Relaxed structures: BaTiO3

Hydrostatic pressure was applied to BaTiO3. The atoms and the lattice relaxed at each pressure.

BaTiO3 (R3m), relaxed in vdW-DF2 (VASP):
{"group": "R3m", "cell": {"a": 5.827, "c": 7.198}, "sites": [["Ba", "3a", 0, 0, 0.9967], ["O", "9b", 0.0077, 0.5039, 0.0177], ["Ti", "3a", 0, 0, 0.4821]]}

BaTiO3 (R3m), relaxed in AM05 (SIESTA):
{"group": "R3m", "cell": {"a": 5.662, "c": 6.964}, "sites": [["Ba", "3a", 0, 0, 0.0003], ["O", "9b", 0.0051, 0.5026, 0.0148], ["Ti", "3a", 0, 0, 0.4872]]}

BaTiO3 (R3m), at 5 GPa, relaxed in r2SCAN (VASP) (doubtful: two programs disagree under PBEsol):
{"group": "R3m", "cell": {"a": 5.612, "c": 6.882}, "sites": [["Ba", "3a", 0, 0, 0.0029], ["O", "9b", 0.0026, 0.5013, 0.0112], ["Ti", "3a", 0, 0, 0.4953]]}

BaTiO3 (R3m), at 5 GPa, relaxed in vdW-DF2 (VASP):
{"group": "R3m", "cell": {"a": 5.744, "c": 7.062}, "sites": [["Ba", "3a", 0, 0, 0.0001], ["O", "9b", 0.0047, 0.5024, 0.0145], ["Ti", "3a", 0, 0, 0.4882]]}

BaTiO3 (R3m), at 5 GPa, relaxed in LDA (ABINIT):
{"group": "R3m", "cell": {"a": 5.526, "c": 6.772}, "sites": [["Ba", "3a", 0, 0, 0.004], ["O", "9b", 0.0012, 0.5006, 0.0097], ["Ti", "3a", 0, 0, 0.4987]]}

BaTiO3 (R3m), at 5 GPa, relaxed in AM05 (SIESTA):
{"group": "R3m", "cell": {"a": 5.593, "c": 6.862}, "sites": [["Ba", "3a", 0, 0, 0.0028], ["O", "9b", 0.0025, 0.5012, 0.0116], ["Ti", "3a", 0, 0, 0.4941]]}

BaTiO3 (started in R3m), at 10 GPa, relaxed in r2SCAN (VASP) (doubtful: two programs disagree under PBEsol):
{"group": "Pm-3m", "cell": {"a": 3.932}, "sites": [["Ba", "1a", 0, 0, 0], ["O", "3c", 0, 0.5, 0.5], ["Ti", "1b", 0.5, 0.5, 0.5]]}

BaTiO3 (started in R3m), at 10 GPa, relaxed in PBEsol (VASP) (doubtful: two programs disagree under PBEsol):
{"group": "Pm-3m", "cell": {"a": 3.906}, "sites": [["Ba", "1a", 0, 0, 0], ["O", "3c", 0, 0.5, 0.5], ["Ti", "1b", 0.5, 0.5, 0.5]]}

BaTiO3 (started in R3m), at 10 GPa, relaxed in vdW-DF2 (VASP) (doubtful: the cell's symmetry or starting geometry may have kept it from a lower structure):
{"group": "Pm-3m", "cell": {"a": 4.01}, "sites": [["Ba", "1a", 0, 0, 0], ["O", "3c", 0, 0.5, 0.5], ["Ti", "1b", 0.5, 0.5, 0.5]]}

BaTiO3 (started in R3m), at 10 GPa, relaxed in LDA (ABINIT):
{"group": "Pm-3m", "cell": {"a": 3.878}, "sites": [["Ba", "1a", 0, 0, 0], ["O", "3c", 0, 0.5, 0.5], ["Ti", "1b", 0.5, 0.5, 0.5]]}

BaTiO3 (started in R3m), at 10 GPa, relaxed in AM05 (SIESTA):
{"group": "Pm-3m", "cell": {"a": 3.918}, "sites": [["Ba", "1a", 0, 0, 0], ["O", "3c", 0, 0.5, 0.5], ["Ti", "1b", 0.5, 0.5, 0.5]]}

BaTiO3 (R3m), at 15 GPa, relaxed in r2SCAN (VASP) (doubtful: two programs disagree under PBEsol):
{"group": "R3m", "cell": {"a": 5.521, "c": 6.762}, "sites": [["Ba", "3a", 0, 0, 0.0065], ["O", "9b", 0.1667, 0.3335, 0.3394], ["Ti", "3a", 0, 0, 0.5071]]}

BaTiO3 (R3m), at 15 GPa, relaxed in PBEsol (VASP) (doubtful: two programs disagree under PBEsol):
{"group": "R3m", "cell": {"a": 5.486, "c": 6.718}, "sites": [["Ba", "3a", 0, 0, 0.0065], ["O", "9b", 0.1667, 0.3333, 0.3395], ["Ti", "3a", 0, 0, 0.5067]]}

BaTiO3 (R3m), at 15 GPa, relaxed in LDA (ABINIT):
{"group": "R3m", "cell": {"a": 5.447, "c": 6.672}, "sites": [["Ba", "3a", 0, 0, 0.0062], ["O", "9b", 0, 0.5, 0.0065], ["Ti", "3a", 0, 0, 0.506]]}

BaTiO3 (R3m), at 15 GPa, relaxed in AM05 (SIESTA):
{"group": "R3m", "cell": {"a": 5.501, "c": 6.738}, "sites": [["Ba", "3a", 0, 0, 0.0065], ["O", "9b", 0, 0.5, 0.0061], ["Ti", "3a", 0, 0, 0.5069]]}
